Monoclinic Cu2TiS3 from first principles

Cu2TiS3 was derived from Cu2HfS3 (C2/m) by replacing Hf by Ti.

How was it computed?
Our DFT code relaxed the cell in HSE06, with our DFT code's soft PAW datasets, plane waves to 420 eV, Gaussian smearing of 0.02 eV. A copy was also relaxed with r2SCAN (our DFT code).

Computing times, on virtual CPUs of a shared AMD EPYC server
Method | k-points | One run
HSE06 (our DFT code) | 6×4×6 | 64 s on 6 CPUs
r2SCAN (our DFT code) | 6×4×6 | 58 s on 1 CPU
mBJ (VASP) | 6×4×6 | not given
HISS+SOC (our DFT code) | 4×2×4 | 3.6 min on 6 CPUs
One run is the wall time to compute the 12-atom cell from scratch, at fixed geometry with those k-points, plus any analysis of its bands, orbitals and charges, which differs between methods.

The formation energy's elemental references include the S8 molecule. For the thermal conductivity, force constants were fitted to randomly displaced supercells, with k-meshes of their own, for the phonons' Boltzmann equation with three-phonon, four-phonon and isotope scattering. The crystal is perfect, ordered and at its 0 K volume, and conduction and scattering by electrons are left out. With r2SCAN or PBEsol, half of about 90 measured crystals came within a fifth and nine in ten within a factor of 2, not counting the softest and most anharmonic, for which no value is given. Heat that tunnels between modes is added, by Wigner's formula. Where vibrations are sensitive to thermal motion, as here, PBEsol has typically come out a sixth too low.

What does the calculation predict?
Method | Band gap (eV) | Formation energy (eV/atom) | Volume per atom (Å³) | Mean lattice thermal conductivity at 300 K (W/(m K))
HSE06 | 1.11 | −0.905 | 17.34 | n/a
r2SCAN | 0.41 | −0.928 | 17.12 | 1.18

In HSE06 the gap is indirect. PBEsol in our DFT code disagrees on the mean lattice thermal conductivity at 300 K, giving 1.86 W/(m K). The hybrid HISS+SOC in our DFT code disagrees on the band gap, giving 1.46 eV.

What is known of its stability?
At 0 K, PBEsol in our DFT code finds no imaginary vibration at the zone centre.

Where are the atoms?
data_Cu2TiS3
_symmetry_space_group_name_H-M 'C2/m'
_symmetry_Int_Tables_number 12
_cell_length_a 17.9
_cell_length_b 3.593
_cell_length_c 6.48
_cell_angle_alpha 90
_cell_angle_beta 92.73
_cell_angle_gamma 90
loop_
_atom_site_label
_atom_site_fract_x
_atom_site_fract_y
_atom_site_fract_z
S1 0.0952 0 0.8625
S2 0.2414 0 0.2088
S3 0.5816 0 0.3522
Cu1 0.0362 0 0.1756
Cu2 0.298 0 0.5307
Ti1 0.6496 0 0.0642